Relaxed structures from a DFT study of interstitial P in HfS2 (P-3m1)

They can include metastable forms and reference structures, such as a clean host or a free molecule. Learned potentials proposed many of the starting structures, and made any amorphous part.

A periodic cell (Hf36PS72, atomic moments summing to 0.7 μB), relaxed in r2SCAN+rVV10:
109
Lattice="10.8913 -6.2881 -5.8801 0 12.5762 -5.8801 10.8913 6.2881 5.8801" pbc="T T T"
P 13.244 7.915 -9.658
S 18.101 10.44 -7.375
S 10.94 -2.138 -7.287
S 9.085 1.026 -7.344
S 12.699 1.033 -7.335
S 7.253 4.179 -7.347
S 10.887 4.192 -7.317
S 14.506 4.21 -7.317
S 5.444 7.348 -7.344
S 9.081 7.321 -7.317
S 16.304 7.303 -7.291
S 10.907 10.436 -7.313
S 14.486 10.438 -7.299
S 7.247 10.469 -7.334
S 12.707 7.325 -7.222
S 3.626 10.589 -7.246
Hf 10.884 -0.02 -5.888
Hf 9.062 3.119 -5.923
Hf 12.706 3.115 -5.9
Hf 7.234 6.288 -5.921
Hf 9.048 9.433 -5.889
Hf 16.335 9.419 -5.884
Hf 5.408 9.452 -5.893
Hf 10.831 6.247 -5.836
Hf 14.546 6.247 -5.796
Hf 12.691 9.458 -5.785
Hf 12.689 -3.148 -5.727
Hf 3.554 12.651 -5.561
S 10.611 -4.291 -4.464
S 9.053 -1.083 -4.498
S 7.251 2.074 -4.491
S 10.879 2.082 -4.472
S 14.536 2.081 -4.484
S 5.431 5.23 -4.489
S 9.041 5.209 -4.456
S 3.598 8.369 -4.497
S 7.243 8.367 -4.473
S 18.157 8.362 -4.48
S 9.074 11.539 -4.486
S 16.329 11.526 -4.485
S 19.912 11.485 -4.518
S 12.734 -1.009 -4.424
S 12.686 5.207 -4.44
S 16.363 5.196 -4.444
S 10.858 8.367 -4.436
S 14.529 8.373 -4.417
S 1.63 11.32 -4.438
S 5.496 11.51 -4.401
S 12.692 11.563 -4.448
S 7.357 4.24 -1.601
S 9.084 1.016 -1.511
S 12.707 1.033 -1.478
S 16.302 1.025 -1.503
S 19.944 1.012 -1.529
S 10.94 4.208 -1.514
S 14.517 4.195 -1.487
S 18.117 4.191 -1.511
S 5.439 7.347 -1.509
S 12.728 7.338 -1.479
S 16.338 7.327 -1.474
S 9.116 7.353 -1.505
S 7.26 10.472 -1.474
S 10.902 10.458 -1.486
S 14.523 10.471 -1.476
S 9.048 13.589 -1.497
S 12.698 13.573 -1.512
S 10.858 16.747 -1.529
S 5.377 0.982 -1.429
S 3.569 4.159 -1.438
S 1.877 1.064 -1.309
Hf 5.574 3.188 -0.29
Hf 7.246 0.011 -0.053
Hf 10.876 -0.008 -0.059
Hf 18.122 -0.022 -0.08
Hf 9.138 3.141 -0.107
Hf 12.726 3.145 -0.057
Hf 16.345 3.132 -0.064
Hf 19.951 3.128 -0.109
Hf 7.291 6.317 -0.087
Hf 10.911 6.292 -0.055
Hf 5.447 9.415 -0.055
Hf 9.099 9.432 -0.054
Hf 10.897 12.575 -0.059
Hf 9.058 15.689 -0.073
Hf 12.712 15.711 -0.122
Hf 14.514 -0.004 -0.041
Hf 3.66 6.275 -0.047
Hf 14.526 6.28 -0.036
Hf 18.141 6.263 -0.041
Hf 12.712 9.426 -0.038
Hf 16.324 9.419 -0.04
Hf 7.271 12.553 -0.029
Hf 14.509 12.574 -0.047
S 7.337 2.14 1.3
S 9.091 5.232 1.34
S 5.519 5.252 1.308
S 10.897 2.096 1.362
S 14.516 2.091 1.381
S 18.107 2.065 1.351
S 12.712 5.234 1.391
S 16.334 5.217 1.389
S 7.272 8.375 1.368
S 10.902 8.376 1.394
S 14.519 8.372 1.401
S 9.083 11.509 1.391
S 12.702 11.524 1.386
S 10.856 14.637 1.35
S 4.247 2.24 1.577
Hf 10.832 6.237 5.808

A periodic cell (Hf36PS72, charge +2, atomic moments summing to 0.6 μB), relaxed in r2SCAN+rVV10:
109
Lattice="10.8913 -6.2881 -5.8801 0 12.5762 -5.8801 10.8913 6.2881 5.8801" pbc="T T T"
Hf 10.806 6.333 -11.494
S 10.86 -2.121 -7.282
S 9.052 1.048 -7.325
S 12.688 1.048 -7.323
S 7.255 4.188 -7.313
S 10.878 4.19 -7.31
S 14.516 4.189 -7.313
S 5.447 7.328 -7.314
S 9.068 7.335 -7.304
S 12.697 7.338 -7.31
S 16.324 7.344 -7.325
S 7.263 10.476 -7.315
S 10.886 10.481 -7.311
S 14.505 10.492 -7.325
S 18.153 10.513 -7.28
S 3.63 10.475 -7.247
Hf 7.241 0.011 -5.863
Hf 10.851 0.035 -5.907
Hf 5.444 3.146 -5.871
Hf 9.064 3.148 -5.875
Hf 16.32 3.149 -5.866
Hf 12.696 3.15 -5.885
Hf 7.265 6.271 -5.873
Hf 10.888 6.284 -5.877
Hf 14.508 6.287 -5.886
Hf 5.505 9.392 -5.89
Hf 9.086 9.428 -5.874
Hf 12.692 9.431 -5.875
Hf 16.282 9.44 -5.907
Hf 10.883 12.571 -5.871
Hf 14.497 12.581 -5.865
Hf 9.022 -3.097 -5.79
Hf 12.664 -3.028 -5.806
Hf 19.843 9.4 -5.809
Hf 18.077 12.595 -5.791
Hf 1.928 9.384 -5.735
Hf 3.724 12.495 -5.734
S 9.058 -0.997 -4.413
S 12.682 -1.017 -4.429
S 7.244 2.105 -4.436
S 10.885 2.092 -4.45
S 14.51 2.086 -4.447
S 5.437 5.234 -4.436
S 9.072 5.232 -4.441
S 12.705 5.237 -4.447
S 16.336 5.248 -4.447
S 3.691 8.351 -4.391
S 7.275 8.37 -4.434
S 10.89 8.383 -4.441
S 14.517 8.383 -4.45
S 18.11 8.381 -4.429
S 1.808 11.527 -4.361
S 5.502 11.484 -4.391
S 9.075 11.53 -4.436
S 12.685 11.529 -4.438
S 16.278 11.51 -4.414
S 19.91 11.501 -4.35
S 10.881 -4.137 -4.346
S 9.063 1.033 -1.451
S 12.693 1.018 -1.46
S 7.226 4.183 -1.451
S 10.871 4.159 -1.518
S 14.527 4.183 -1.47
S 9.018 7.367 -1.491
S 12.719 7.362 -1.518
S 16.352 7.355 -1.459
S 10.877 10.506 -1.454
S 1.831 0.937 -1.411
S 5.408 1.007 -1.395
S 16.328 1.047 -1.403
S 3.575 4.17 -1.422
S 18.147 4.191 -1.401
S 5.429 7.341 -1.444
S 7.242 10.485 -1.446
S 14.524 10.491 -1.45
S 9.064 13.672 -1.425
S 12.716 13.669 -1.395
S 10.99 16.806 -1.411
S 19.891 1.087 -1.298
Hf 10.867 6.295 -0.213
Hf 12.693 3.115 -0.077
Hf 14.536 6.304 -0.078
Hf 7.29 -0.001 -0.004
Hf 5.428 3.134 -0.009
Hf 9.059 3.135 -0.04
Hf 16.306 3.156 0.017
Hf 3.631 6.31 -0.024
Hf 7.234 6.282 -0.014
Hf 12.699 9.444 -0.041
Hf 9.062 9.456 -0.014
Hf 14.531 12.544 -0.003
Hf 7.237 12.558 -0.025
Hf 10.885 12.585 -0.01
S 12.691 5.243 1.317
S 3.577 2.087 1.415
S 7.256 2.104 1.418
S 10.882 2.116 1.402
S 14.474 2.112 1.424
S 5.428 5.237 1.419
S 9.1 5.252 1.362
S 16.294 5.266 1.425
S 10.886 8.349 1.36
S 7.262 8.38 1.418
S 14.496 8.375 1.398
S 9.064 11.54 1.421
S 12.692 11.52 1.419
S 10.869 14.713 1.414
S 18.099 2.124 1.505
P 11.206 6.104 3.415

A periodic cell (Hf36PS72, charge -1), relaxed in r2SCAN+rVV10:
109
Lattice="10.8913 -6.2881 -5.8801 0 12.5762 -5.8801 10.8913 6.2881 5.8801" pbc="T T T"
S 5.587 7.404 -7.494
S 7.321 4.176 -7.393
S 14.508 4.183 -7.37
S 12.727 7.35 -7.359
S 9.153 7.361 -7.385
S 16.322 7.353 -7.389
S 3.64 10.514 -7.391
S 7.333 10.522 -7.391
S 10.936 10.501 -7.352
S 9.126 1.007 -7.276
S 12.671 1.011 -7.266
S 10.92 4.185 -7.344
S 14.547 10.492 -7.347
S 18.196 10.473 -7.331
S 10.88 -2.106 -7.069
Hf 7.324 6.298 -5.988
Hf 5.494 9.474 -6
Hf 7.261 0.01 -5.868
Hf 9.1 3.146 -5.915
Hf 12.725 3.147 -5.898
Hf 10.931 6.297 -5.927
Hf 14.556 6.287 -5.936
Hf 9.115 9.447 -5.935
Hf 12.737 9.435 -5.915
Hf 16.365 9.423 -5.926
Hf 0.016 12.547 -5.859
Hf 18.181 12.555 -5.892
Hf 9.067 -3.159 -5.74
Hf 12.711 -3.159 -5.723
Hf 10.888 0.001 -5.731
S 5.529 5.29 -4.592
S 3.739 8.425 -4.596
S 7.273 2.132 -4.482
S 14.547 2.113 -4.474
S 16.336 5.231 -4.532
S 9.102 5.259 -4.51
S 12.73 5.252 -4.486
S 18.162 8.35 -4.509
S 7.29 8.394 -4.548
S 10.918 8.394 -4.489
S 14.548 8.378 -4.493
S 1.862 11.501 -4.479
S 5.484 11.527 -4.519
S 9.101 11.536 -4.491
S 12.729 11.532 -4.482
S 16.349 11.512 -4.479
S 19.978 11.493 -4.455
S 10.895 -4.261 -4.356
S 9.025 -1.022 -4.357
S 12.761 -1.025 -4.357
S 10.903 2.15 -4.417
S 2.299 5.622 -4.405
S 5.457 1.063 -1.472
S 9.108 1.05 -1.477
S 12.734 1.058 -1.463
S 7.253 4.175 -1.491
S 10.908 4.171 -1.495
S 14.549 4.205 -1.455
S 5.414 7.311 -1.483
S 9.063 7.331 -1.54
S 16.371 7.325 -1.466
S 12.733 7.38 -1.452
S 7.257 10.453 -1.542
S 14.551 10.455 -1.531
S 12.661 13.611 -1.479
S 1.805 1.099 -1.395
S 16.369 1.055 -1.444
S 19.992 1.08 -1.383
S 3.58 4.17 -1.389
S 18.202 4.177 -1.385
S 10.947 10.52 -1.442
S 9.189 13.576 -1.406
S 10.905 16.773 -1.448
Hf 14.639 12.637 -0.317
Hf 7.293 0.02 -0.053
Hf 9.096 3.167 -0.054
Hf 7.267 6.284 -0.075
Hf 10.913 6.322 -0.11
Hf 5.453 9.435 -0.072
Hf 9.073 9.42 -0.095
Hf 16.368 9.462 -0.075
Hf 7.304 12.574 -0.142
Hf 12.742 15.687 -0.061
Hf 3.643 -0.002 -0.043
Hf 10.915 0.014 -0.032
Hf 14.544 0.004 -0.03
Hf 5.458 3.144 -0.028
Hf 12.719 3.161 -0.036
Hf 16.346 3.153 -0.01
Hf 3.639 6.287 0.009
Hf 14.527 6.32 -0.033
Hf 9.122 15.659 -0.016
Hf 12.734 9.491 0.055
Hf 10.976 12.424 0.234
S 7.284 2.094 1.389
S 10.905 2.112 1.391
S 14.524 2.099 1.406
S 5.479 5.237 1.402
S 9.068 5.227 1.353
S 16.326 5.249 1.421
S 12.702 5.259 1.376
S 10.703 8.225 1.41
S 7.244 8.368 1.352
S 14.586 8.41 1.409
S 8.858 11.465 1.416
S 3.692 2.06 1.457
S 18.115 2.061 1.469
S 10.946 14.68 1.451
P 11.658 10.585 1.987

A periodic cell (Hf36PS72, charge -1), relaxed in r2SCAN+rVV10:
109
Lattice="10.8913 -6.2881 -5.8801 0 12.5762 -5.8801 10.8913 6.2881 5.8801" pbc="T T T"
Hf 10.897 6.321 -11.66
S 17.687 10.119 -7.367
S 9.063 1.057 -7.271
S 12.682 1.072 -7.269
S 7.236 4.214 -7.277
S 10.868 4.211 -7.272
S 5.414 7.372 -7.264
S 9.048 7.355 -7.274
S 7.235 10.498 -7.279
S 10.865 10.491 -7.257
S 10.897 -2.056 -7.232
S 14.485 4.216 -7.246
S 16.229 7.323 -7.174
S 12.679 7.353 -7.226
S 3.63 10.52 -7.228
S 14.443 10.463 -7.177
Hf 9.053 3.157 -5.851
Hf 9.054 -3.158 -5.77
Hf 12.697 -3.109 -5.8
Hf 7.249 0.009 -5.843
Hf 10.87 -0.001 -5.825
Hf 14.506 0.025 -5.849
Hf 12.676 3.148 -5.831
Hf 5.419 3.167 -5.849
Hf 16.326 3.174 -5.838
Hf 3.597 6.324 -5.831
Hf 7.229 6.312 -5.847
Hf 10.856 6.303 -5.832
Hf 14.478 6.275 -5.774
Hf 18.122 6.356 -5.825
Hf 12.647 9.45 -5.791
Hf 5.411 9.467 -5.826
Hf 9.035 9.453 -5.839
Hf 3.625 12.601 -5.808
Hf 10.864 12.601 -5.846
Hf 14.489 12.576 -5.806
Hf 1.77 9.462 -5.733
Hf 16.226 9.403 -5.577
S 9.059 -1.007 -4.384
S 12.712 -1.004 -4.382
S 7.232 2.114 -4.418
S 10.86 2.12 -4.406
S 14.513 2.108 -4.408
S 12.64 5.228 -4.379
S 16.328 5.236 -4.376
S 5.418 5.256 -4.413
S 9.034 5.25 -4.413
S 3.648 8.398 -4.371
S 7.241 8.399 -4.405
S 10.818 8.392 -4.386
S 18.199 8.431 -4.407
S 19.917 11.513 -4.424
S 5.461 11.568 -4.387
S 9.043 11.564 -4.418
S 12.645 11.566 -4.372
S 10.903 -4.168 -4.336
S 14.381 8.346 -4.282
S 1.826 11.584 -4.332
S 16.3 11.579 -4.344
S 9.062 1.021 -1.463
S 7.202 4.2 -1.521
S 10.941 4.191 -1.524
S 5.378 7.397 -1.456
S 9.066 7.434 -1.522
S 12.743 7.399 -1.465
S 9.028 13.652 -1.453
S 12.694 1.041 -1.398
S 5.417 1.063 -1.407
S 16.276 1.055 -1.397
S 20.158 1.229 -1.406
S 3.592 4.219 -1.4
S 14.531 4.212 -1.414
S 18.157 4.196 -1.373
S 16.334 7.359 -1.402
S 7.214 10.536 -1.403
S 10.883 10.546 -1.421
S 14.505 10.525 -1.399
S 12.698 13.689 -1.372
S 11.107 16.851 -1.419
S 1.829 1.092 -1.347
Hf 7.249 6.331 -0.152
Hf 8.992 15.919 -0.242
Hf 9.074 3.173 -0.147
Hf 10.894 6.328 -0.141
Hf 7.239 0.026 0.017
Hf 18.121 -0.021 -0.022
Hf 16.327 3.145 0.041
Hf 5.434 3.174 -0.004
Hf 12.7 3.162 -0.007
Hf 14.511 6.309 0.017
Hf 9.059 9.492 -0.02
Hf 12.675 9.483 0.017
Hf 10.844 12.672 0.017
S 9.084 5.277 1.191
S 7.29 2.159 1.387
S 10.836 2.163 1.397
S 5.492 5.289 1.394
S 12.653 5.283 1.388
S 7.271 8.364 1.397
S 10.864 8.378 1.385
S 9.062 11.553 1.449
S 10.777 14.754 1.407
S 14.481 2.136 1.472
S 18.125 2.091 1.466
S 3.661 2.151 1.487
S 16.309 5.26 1.463
S 14.487 8.406 1.451
S 12.658 11.562 1.456
P 8.295 5.225 3.904

A periodic cell (Hf18PS36, charge -1), relaxed in r2SCAN+rVV10:
55
Lattice="10.8913 0 0 5.4457 9.4321 0 0 0 11.7602" pbc="T T T"
Hf 12.672 3.099 0.021
Hf 10.86 6.249 0.041
Hf 14.492 6.255 0.008
Hf 9.047 9.386 0.014
Hf 12.678 9.39 0.009
Hf 5.39 3.081 0.14
Hf 9.05 3.087 0.141
Hf 7.225 6.25 0.133
S 12.684 5.197 1.446
S 10.862 8.352 1.448
S 14.504 8.352 1.43
S 3.558 2.028 1.49
S 7.231 2.001 1.52
S 10.891 2.025 1.482
S 5.373 5.223 1.513
S 9.076 5.217 1.523
S 7.227 8.382 1.474
S 12.816 7.421 4.22
S 5.49 1.118 4.337
S 3.704 4.194 4.319
S 1.892 1.09 4.408
S 10.936 4.165 4.372
S 5.622 7.395 4.416
S 9.094 7.407 4.365
S 9.21 1.221 4.468
S 7.398 4.268 4.496
Hf 11.016 6.357 5.593
Hf 7.35 0.067 5.705
Hf 3.737 6.358 5.665
Hf 3.723 0.039 5.837
Hf 0.058 0.08 5.834
Hf 1.867 3.212 5.815
Hf 5.491 3.19 5.815
Hf 7.407 6.338 5.97
Hf 9.123 3.336 6.109
S 12.83 5.339 7.137
S 5.245 5.252 7.244
S 14.576 8.411 7.182
S 11.038 8.458 7.155
S 7.219 1.992 7.26
S 3.692 2.139 7.252
S 11.021 2.122 7.335
S 7.371 8.456 7.317
P 9.8 5.43 7.498
S 7.882 4.866 7.852
S 1.794 1.011 10.335
S 12.668 7.294 10.339
S 5.411 1.036 10.373
S 9.046 1.043 10.367
S 3.622 4.132 10.381
S 10.832 4.14 10.393
S 5.449 7.275 10.362
S 9.022 7.277 10.384
S 7.207 4.126 10.563
Hf 5.425 9.393 11.759

A periodic cell (Hf36PS72, charge -1), relaxed in r2SCAN+rVV10:
109
Lattice="10.8913 -6.2881 -5.8801 0 12.5762 -5.8801 10.8913 6.2881 5.8801" pbc="T T T"
P 9.788 5.41 -10.152
S 14.54 10.488 -7.452
S 10.929 -2.01 -7.414
S 12.744 1.106 -7.361
S 14.541 4.222 -7.384
S 12.702 7.344 -7.378
S 16.35 7.384 -7.425
S 3.702 10.49 -7.422
S 7.312 10.508 -7.372
S 10.901 10.505 -7.394
S 9.096 1.139 -7.286
S 10.874 4.214 -7.27
S 5.52 7.321 -7.302
S 9.076 7.329 -7.285
S 18.252 10.549 -7.286
S 7.27 4.192 -7.079
Hf 9.158 -3.106 -5.955
Hf 14.563 6.329 -5.964
Hf 12.735 9.469 -5.98
Hf 16.35 9.474 -5.969
Hf 7.301 0.019 -5.879
Hf 10.939 0.043 -5.93
Hf 12.757 3.187 -5.914
Hf 3.649 6.334 -5.882
Hf 10.932 6.327 -5.871
Hf 5.484 9.467 -5.946
Hf 9.112 9.47 -5.924
Hf 7.285 6.324 -5.759
Hf 18.254 12.611 -5.824
Hf 5.452 3.162 -5.739
Hf 9.11 3.163 -5.739
Hf 19.985 9.628 -5.663
S 11.009 -4.094 -4.59
S 1.949 11.612 -4.605
S 12.721 11.562 -4.566
S 9.147 -1.025 -4.49
S 12.77 -1.012 -4.535
S 14.583 2.139 -4.506
S 12.775 5.28 -4.484
S 16.37 5.279 -4.547
S 18.067 8.288 -4.498
S 10.941 8.45 -4.491
S 14.531 8.413 -4.537
S 3.67 8.457 -4.502
S 16.11 11.525 -4.529
S 5.487 11.583 -4.546
S 9.118 11.578 -4.512
S 7.292 2.066 -4.363
S 10.984 2.102 -4.434
S 5.429 5.306 -4.373
S 9.152 5.303 -4.372
S 7.295 8.474 -4.447
S 18.759 11.193 -3.907
S 1.946 1.149 -1.63
S 5.542 1.114 -1.534
S 9.113 1.103 -1.502
S 12.703 1.113 -1.541
S 16.44 1.083 -1.479
S 19.983 1.114 -1.522
S 10.936 4.247 -1.485
S 14.576 4.239 -1.48
S 3.718 4.274 -1.524
S 7.325 4.252 -1.49
S 18.194 4.256 -1.472
S 5.5 7.382 -1.494
S 9.127 7.382 -1.486
S 12.758 7.382 -1.46
S 7.306 10.497 -1.527
S 10.945 10.532 -1.481
S 12.762 13.653 -1.477
S 10.91 16.751 -1.516
S 16.381 7.412 -1.394
S 14.598 10.502 -1.399
S 9.135 13.775 -1.428
Hf 3.706 0.049 -0.158
Hf 14.564 0.04 -0.181
Hf 7.315 0.044 -0.072
Hf 10.938 0.038 -0.086
Hf 1.869 3.195 -0.137
Hf 5.499 3.198 -0.074
Hf 9.124 3.187 -0.053
Hf 12.749 3.18 -0.064
Hf 16.389 3.164 -0.054
Hf 3.683 6.336 -0.067
Hf 7.308 6.345 -0.052
Hf 5.495 9.492 -0.074
Hf 9.118 9.493 -0.066
Hf 7.317 12.643 -0.15
Hf 10.898 12.668 -0.059
Hf 12.742 15.786 -0.087
Hf 10.932 6.335 -0.046
Hf 14.561 6.316 -0.026
Hf 12.73 9.493 -0.029
S 3.679 2.134 1.306
S 14.554 2.104 1.336
S 7.306 2.141 1.368
S 10.94 2.126 1.364
S 18.23 2.166 1.403
S 16.368 5.249 1.407
S 5.497 5.283 1.372
S 9.117 5.282 1.382
S 12.735 5.262 1.386
S 7.303 8.443 1.369
S 10.912 8.429 1.386
S 9.092 11.581 1.351
S 12.719 11.574 1.4
S 10.994 14.706 1.429
S 14.497 8.386 1.459
Hf 11 6.351 5.598

A periodic cell (Hf18PS36, charge +1), relaxed in r2SCAN+rVV10:
55
Lattice="10.8913 0 0 5.4457 9.4321 0 0 0 11.7602" pbc="T T T"
Hf 1.881 3.14 0.007
Hf 3.668 6.263 0.016
Hf 10.924 6.283 0.014
Hf 5.483 3.133 0.055
Hf 5.511 9.402 0.314
S 3.677 2.073 1.443
S 9.106 5.218 1.435
S 12.734 5.229 1.446
S 10.929 8.372 1.426
S 7.292 2.088 1.457
S 5.494 5.235 1.451
S 7.502 8.282 1.504
S 10.92 2.212 1.586
S 14.399 8.319 1.573
P 10.9 0.026 2.966
S 1.941 1.114 4.293
S 5.415 7.234 4.298
S 5.413 1.064 4.443
S 8.84 1.147 4.36
S 3.607 4.21 4.423
S 7.231 4.217 4.434
S 10.851 4.198 4.419
S 9.047 7.348 4.418
S 12.67 7.36 4.421
Hf 10.827 0.03 5.594
Hf 10.866 6.305 5.811
Hf 7.207 0.001 5.913
Hf 5.413 3.153 5.854
Hf 9.029 3.179 5.891
Hf 12.677 3.179 5.858
Hf 7.263 6.295 5.883
Hf 14.459 6.297 5.866
Hf 9.072 9.426 5.89
S 10.865 2.041 7.189
S 7.145 8.448 7.184
S 14.564 8.433 7.211
S 3.578 2.1 7.29
S 7.224 2.106 7.323
S 5.403 5.285 7.28
S 9.054 5.268 7.305
S 12.67 5.252 7.284
S 10.845 8.371 7.312
S 5.497 1.064 10.317
S 7.291 4.166 10.318
S 9.115 7.322 10.299
S 12.762 7.336 10.34
S 1.768 1 10.435
S 10.931 4.146 10.355
S 3.671 4.183 10.351
S 5.477 7.404 10.449
S 9.204 0.986 10.457
Hf 7.273 0.011 11.743
Hf 9.07 3.138 11.75
Hf 7.311 6.255 11.734
Hf 9.135 9.427 11.711

A periodic cell (Hf18PS36, charge +1), relaxed in r2SCAN+rVV10:
55
Lattice="10.8913 0 0 5.4457 9.4321 0 0 0 11.7602" pbc="T T T"
Hf 8.972 3.228 0.022
Hf 7.165 6.401 0.015
Hf 7.233 0.029 0.121
Hf 10.796 0.097 0.063
Hf 12.562 3.249 0.075
Hf 5.327 3.335 0.112
Hf 10.793 6.38 0.09
S 3.522 2.154 1.411
S 7.131 2.173 1.446
S 7.206 8.499 1.416
S 10.721 8.526 1.393
S 10.764 2.191 1.509
S 8.952 5.328 1.47
S 12.623 5.349 1.472
S 5.328 5.373 1.479
S 14.43 8.425 1.488
S 1.912 0.946 4.408
S 9.22 0.932 4.408
S 5.579 0.951 4.374
S 11.006 4.017 4.43
S 9.176 7.123 4.371
S 12.866 7.143 4.381
S 5.57 7.18 4.447
S 3.744 3.98 4.503
S 7.383 4.045 4.458
Hf 9.194 9.238 5.632
Hf 11.022 6.125 5.84
Hf 5.54 9.28 5.846
Hf 12.835 9.253 5.761
Hf 1.849 3.023 5.883
Hf 5.619 3.012 5.879
Hf 9.179 2.983 5.912
Hf 3.749 6.136 5.87
Hf 7.377 6.141 5.906
S 11.035 8.235 7.132
S 7.378 1.903 7.295
S 10.997 1.928 7.323
S 5.565 5.091 7.321
S 9.206 5.1 7.305
S 12.805 5.097 7.31
S 14.621 8.245 7.276
S 7.43 8.286 7.254
S 3.759 1.887 7.371
P 4.115 0.295 9.02
S 1.531 1.236 10.345
S 5.533 1.209 10.29
S 5.352 7.438 10.34
S 8.994 7.351 10.322
S 8.963 1.126 10.385
S 3.535 4.26 10.35
S 7.142 4.28 10.372
S 10.785 4.3 10.376
S 12.594 7.435 10.353
Hf 3.467 0.151 11.607
Hf 14.419 6.376 11.713

A periodic cell (Hf18PS36, charge +3), relaxed in r2SCAN+rVV10:
55
Lattice="10.8913 0 0 5.4457 9.4321 0 0 0 11.7602" pbc="T T T"
Hf 3.636 0.031 0.027
Hf 5.445 3.173 0.032
Hf 7.262 6.327 0.035
Hf 14.527 6.32 0.084
S 7.357 2.139 1.377
S 9.11 5.178 1.369
S 10.913 8.41 1.427
S 3.633 2.141 1.452
S 10.826 2.162 1.476
S 5.471 5.259 1.473
S 12.691 5.27 1.46
S 7.252 8.409 1.452
S 14.512 8.445 1.457
P 9.394 2.965 2.974
S 1.833 1.054 4.397
S 5.496 1.073 4.374
S 9.174 1.174 4.411
S 10.86 4.067 4.417
S 3.661 4.168 4.426
S 5.495 7.346 4.415
S 9.094 7.302 4.377
S 12.729 7.338 4.376
S 7.366 4.142 4.519
Hf 3.666 6.289 5.821
Hf 10.916 6.336 5.812
Hf 9.114 9.429 5.756
Hf 12.67 9.398 5.816
Hf 1.915 3.094 5.911
Hf 5.462 3.141 5.872
Hf 7.281 6.291 5.855
Hf 5.56 9.393 5.897
Hf 9.076 3.147 6.217
S 12.702 5.229 7.223
S 10.92 8.38 7.242
S 14.535 8.431 7.215
S 3.68 2.04 7.295
S 5.457 5.241 7.278
S 9.141 5.322 7.347
S 7.34 8.388 7.287
S 7.235 2.018 7.356
S 10.979 2.057 7.366
S 9.104 1.017 10.262
S 5.441 1.095 10.343
S 10.963 4.232 10.268
S 3.658 4.25 10.341
S 7.197 4.261 10.259
S 5.442 7.338 10.342
S 12.747 7.342 10.318
S 9.07 7.37 10.342
S 1.772 1.11 10.407
Hf 9.054 3.196 11.442
Hf 7.258 0.003 11.713
Hf 1.906 3.239 11.735
Hf 10.918 6.349 11.725
Hf 5.434 9.363 11.74

A periodic cell (Hf18PS36, charge +3), relaxed in r2SCAN+rVV10:
55
Lattice="10.8913 0 0 5.4457 9.4321 0 0 0 11.7602" pbc="T T T"
Hf 3.667 0.026 0.009
Hf 7.224 0.032 0.008
Hf 1.861 3.179 0.023
Hf 9.03 3.174 0.016
Hf 3.637 6.254 0.018
Hf 7.259 6.259 0.021
Hf 10.887 6.292 0.049
Hf 5.443 3.148 0.107
S 10.885 1.975 1.424
S 7.161 8.45 1.412
S 14.617 8.459 1.428
S 3.61 2.086 1.489
S 7.279 2.091 1.486
S 9.062 5.238 1.467
S 12.718 5.244 1.469
S 5.447 5.276 1.489
S 10.893 8.405 1.461
P 10.858 0.022 2.946
S 5.449 1.032 4.404
S 9.191 0.983 4.444
S 3.622 4.19 4.408
S 7.276 4.193 4.403
S 10.906 4.157 4.382
S 9.062 7.348 4.386
S 12.733 7.341 4.387
S 1.719 0.989 4.454
S 5.448 7.46 4.46
Hf 5.451 3.14 5.822
Hf 7.307 6.26 5.85
Hf 10.897 6.282 5.764
Hf 9.091 3.197 5.851
Hf 12.709 3.18 5.866
Hf 14.488 6.252 5.861
Hf 9.113 9.415 5.854
Hf 12.66 9.401 5.861
Hf 5.453 9.42 6.226
S 3.624 2.082 7.25
S 7.291 2.079 7.233
S 5.451 5.253 7.248
S 9.102 5.25 7.272
S 12.687 5.252 7.274
S 10.892 8.345 7.27
S 10.894 2.174 7.364
S 7.343 8.336 7.364
S 14.452 8.34 7.358
S 1.885 1.103 10.271
S 9.008 1.095 10.268
S 5.441 7.262 10.271
S 5.445 1.089 10.358
S 3.652 4.186 10.365
S 7.237 4.188 10.363
S 10.896 4.171 10.391
S 9.064 7.354 10.384
S 12.722 7.355 10.392
Hf 0.009 0.013 11.415

A periodic cell (Hf18PS36, charge +3), relaxed in r2SCAN+rVV10:
55
Lattice="10.8913 0 0 5.4457 9.4321 0 0 0 11.7602" pbc="T T T"
Hf 7.259 0.047 0.029
Hf 7.184 6.371 0.035
Hf 10.975 6.382 0.002
Hf 3.628 0.047 0.05
Hf 10.89 0.025 0.058
Hf 14.526 6.341 0.107
S 3.634 2.167 1.445
S 7.33 2.21 1.38
S 10.822 2.235 1.413
S 9.105 5.159 1.474
S 5.464 5.266 1.489
S 12.7 5.272 1.478
S 7.253 8.426 1.488
S 10.908 8.428 1.469
S 14.516 8.467 1.495
P 9.207 3.399 2.952
S 1.831 1.047 4.391
S 5.513 1.052 4.386
S 3.663 4.176 4.399
S 10.81 4.166 4.409
S 5.497 7.34 4.435
S 9.114 7.304 4.412
S 12.73 7.331 4.421
S 9.125 1.144 4.505
S 7.419 4.172 4.46
Hf 5.447 3.118 5.835
Hf 3.667 6.282 5.838
Hf 9.117 9.431 5.769
Hf 1.908 3.098 5.851
Hf 7.3 6.343 5.909
Hf 10.923 6.367 5.907
Hf 5.501 9.411 5.877
Hf 12.735 9.407 5.853
Hf 9.1 3.111 6.218
S 12.713 5.201 7.235
S 3.672 2.075 7.265
S 5.495 5.207 7.252
S 7.33 8.411 7.299
S 10.907 8.415 7.291
S 14.555 8.376 7.281
S 7.214 2.059 7.365
S 11.011 2.076 7.367
S 9.127 5.303 7.373
S 9.092 1.011 10.278
S 3.64 4.293 10.338
S 7.209 4.305 10.274
S 10.946 4.293 10.275
S 1.799 1.095 10.384
S 5.443 1.095 10.363
S 9.074 7.334 10.42
S 5.436 7.389 10.377
S 12.742 7.381 10.359
Hf 9.073 3.184 11.425
Hf 1.869 3.217 11.729
Hf 5.426 3.202 11.749
